Relaxed structures: Hf2Ta3C5

One point defect at a time was put into Hf2Ta3C5: Hf vacancy; Ta vacancy (site 2 of 2); H interstitial. The perfect cell has 30 atoms. Its lattice was held, and the atoms relaxed.

Hf2Ta3C5 (C2/m), relaxed in r2SCAN (VASP):
{"group": "C2/m", "cell": {"a": 5.548, "b": 3.203, "c": 13.205, "beta": 98.05}, "sites": [["C", "2d", 0, 0.5, 0.5], ["C", "4i", 0.0975, 0, 0.292], ["C", "4i", 0.1992, 0.5, 0.0976], ["Hf", "4i", 0.2008, 0, 0.6025], ["Ta", "2a", 0, 0, 0], ["Ta", "4i", 0.1013, 0.5, 0.8046]]}

Hf2Ta3C5 (C2/m), relaxed in PBE (VASP):
{"group": "C2/m", "cell": {"a": 5.562, "b": 3.211, "c": 13.244, "beta": 98.05}, "sites": [["C", "2d", 0, 0.5, 0.5], ["C", "4i", 0.0974, 0, 0.2918], ["C", "4i", 0.1992, 0.5, 0.0975], ["Hf", "4i", 0.2008, 0, 0.6027], ["Ta", "2a", 0, 0, 0], ["Ta", "4i", 0.1014, 0.5, 0.8048]]}

A neutral Hf vacancy in Hf2Ta3C5 (C2/m), 30-atom cell, relaxed in r2SCAN (VASP):
29
Lattice="0 -5.5483 0 -4.8049 2.7741 0 1.6016 -0.9247 -13.0752" pbc="T T T"
Ta -0.006 -3.699 -13.061
Ta -1.604 -0.919 -13.061
Ta -3.195 1.845 -13.06
C -1.606 -2.778 -11.797
C -3.202 0.005 -11.797
C 0.002 -0.001 -11.796
Ta -0.011 -1.856 -10.522
Ta -3.203 -1.837 -10.522
Ta -1.593 0.92 -10.503
C -0.003 -3.7 -9.274
C -1.602 -0.921 -9.274
C -3.201 1.848 -9.245
Hf -1.631 -2.789 -7.831
Hf -3.205 0.033 -7.831
Hf 0.028 -0.016 -7.832
C -0.083 -1.897 -6.586
C -3.203 -1.754 -6.586
C -1.519 0.877 -6.584
Hf -0.001 -3.7 -5.247
Hf -1.601 -0.924 -5.247
C -1.548 -2.743 -3.739
C -3.203 -0.062 -3.739
C -0.052 0.03 -3.741
Ta -3.202 -1.899 -2.627
Ta 0.043 -1.826 -2.627
Ta -1.641 0.948 -2.621
C 0 -3.7 -1.26
C -1.6 -0.924 -1.26
C -3.204 1.85 -1.269

A neutral Hf vacancy in Hf2Ta3C5 (C2/m), 30-atom cell, relaxed in PBE (VASP):
29
Lattice="0 -5.562 0 -4.8169 2.781 0 1.6056 -0.927 -13.1132" pbc="T T T"
Ta -0.006 -3.709 -13.102
Ta -1.607 -0.921 -13.102
Ta -3.205 1.851 -13.102
C -1.61 -2.784 -11.832
C -3.211 0.005 -11.832
C 0.003 -0.002 -11.831
Ta -0.009 -1.859 -10.554
Ta -3.212 -1.844 -10.554
Ta -1.596 0.922 -10.537
C -0.003 -3.709 -9.299
C -1.606 -0.924 -9.299
C -3.21 1.853 -9.274
Hf -1.633 -2.795 -7.859
Hf -3.212 0.031 -7.859
Hf 0.027 -0.015 -7.859
C -0.074 -1.897 -6.602
C -3.211 -1.768 -6.602
C -1.531 0.884 -6.6
Hf 0 -3.709 -5.251
Hf -1.605 -0.926 -5.251
C -1.559 -2.755 -3.756
C -3.211 -0.053 -3.756
C -0.045 0.026 -3.759
Ta -3.21 -1.903 -2.626
Ta 0.043 -1.83 -2.626
Ta -1.646 0.95 -2.623
C 0 -3.709 -1.268
C -1.604 -0.926 -1.268
C -3.212 1.854 -1.273

A neutral Ta vacancy (site 2 of 2) in Hf2Ta3C5 (C2/m), 30-atom cell, relaxed in r2SCAN (VASP):
{"group": "C2/m", "cell": {"a": 5.548, "b": 9.61, "c": 13.205, "beta": 98.05}, "sites": [["C", "2d", 0, 0.5, 0.5], ["C", "4h", 0, 0.1663, 0.5], ["C", "4i", 0.0974, 0, 0.292], ["C", "4i", 0.1922, 0.5, 0.0997], ["C", "8j", 0.0974, 0.3334, 0.2917], ["C", "8j", 0.2038, 0.1706, 0.0996], ["Hf", "4i", 0.2025, 0, 0.6034], ["Hf", "8j", 0.2006, 0.3327, 0.6037], ["Ta", "4g", 0, 0.3333, 0], ["Ta", "4i", 0.1119, 0.5, 0.8086], ["Ta", "8j", 0.0985, 0.162, 0.8086]]}

A neutral Ta vacancy (site 2 of 2) in Hf2Ta3C5 (C2/m), 30-atom cell, relaxed in PBE (VASP):
{"group": "C2/m", "cell": {"a": 5.562, "b": 9.634, "c": 13.244, "beta": 98.05}, "sites": [["C", "2d", 0, 0.5, 0.5], ["C", "4h", 0, 0.1663, 0.5], ["C", "4i", 0.0973, 0, 0.2917], ["C", "4i", 0.1937, 0.5, 0.0992], ["C", "8j", 0.0972, 0.3333, 0.2912], ["C", "8j", 0.2028, 0.1698, 0.0991], ["Hf", "4i", 0.2025, 0, 0.6036], ["Hf", "8j", 0.2006, 0.3327, 0.6039], ["Ta", "4g", 0, 0.3333, 0], ["Ta", "4i", 0.1114, 0.5, 0.8085], ["Ta", "8j", 0.0985, 0.1622, 0.8085]]}

A neutral H interstitial in Hf2Ta3C5 (C2/m), 30-atom cell, relaxed in r2SCAN (VASP):
31
Lattice="0 -5.5483 0 -4.8049 2.7741 0 1.6016 -0.9247 -13.0752" pbc="T T T"
C 0.033 -5.508 -11.841
C -1.568 -2.734 -11.841
C -3.171 0.041 -11.84
Ta -1.574 -4.591 -10.574
Ta -3.166 -1.8 -10.574
Ta 0.035 -1.81 -10.561
C -3.169 -3.666 -9.301
C 0.04 -3.655 -9.301
C -1.557 -0.891 -9.293
Hf 0.068 -5.46 -7.973
Hf -1.592 -2.787 -7.973
Hf -3.149 0.028 -7.932
H -0.875 -1.285 -6.895
C -1.577 -4.584 -6.57
C -3.173 -1.801 -6.57
C 0.064 -1.827 -6.56
Hf 0.009 -3.668 -5.21
Hf -3.173 -3.633 -5.21
Hf -1.622 -0.853 -5.13
C 0.022 -5.503 -3.843
C -1.578 -2.726 -3.843
C -3.194 0.054 -3.841
Ta -1.577 -4.566 -2.569
Ta -3.189 -1.811 -2.569
Ta 0.027 -1.805 -2.58
C -3.177 -3.654 -1.301
C 0.026 -3.655 -1.301
C -1.579 -0.878 -1.3
Ta -4.775 -2.736 -0.03
Ta -1.568 -2.73 -0.03
Ta -3.176 0.044 -0.037

A neutral H interstitial in Hf2Ta3C5 (C2/m), 30-atom cell, relaxed in PBE (VASP):
31
Lattice="0 -5.562 0 -4.8169 2.781 0 1.6056 -0.927 -13.1132" pbc="T T T"
C 0.034 -5.521 -11.876
C -1.572 -2.741 -11.876
C -3.178 0.041 -11.875
Ta -1.576 -4.603 -10.606
Ta -3.173 -1.806 -10.606
Ta 0.036 -1.815 -10.594
C -3.176 -3.676 -9.333
C 0.041 -3.664 -9.333
C -1.561 -0.893 -9.323
Hf 0.069 -5.474 -7.997
Hf -1.595 -2.795 -7.997
Hf -3.159 0.029 -7.957
H -0.89 -1.28 -6.918
C -1.579 -4.598 -6.589
C -3.179 -1.806 -6.589
C 0.061 -1.829 -6.58
Hf 0.01 -3.676 -5.224
Hf -3.182 -3.643 -5.224
Hf -1.624 -0.857 -5.143
C 0.023 -5.516 -3.849
C -1.582 -2.734 -3.849
C -3.201 0.054 -3.847
Ta -1.58 -4.578 -2.576
Ta -3.196 -1.815 -2.576
Ta 0.027 -1.81 -2.584
C -3.185 -3.663 -1.304
C 0.026 -3.664 -1.304
C -1.582 -0.881 -1.303
Ta -4.787 -2.742 -0.03
Ta -1.572 -2.737 -0.03
Ta -3.183 0.044 -0.036
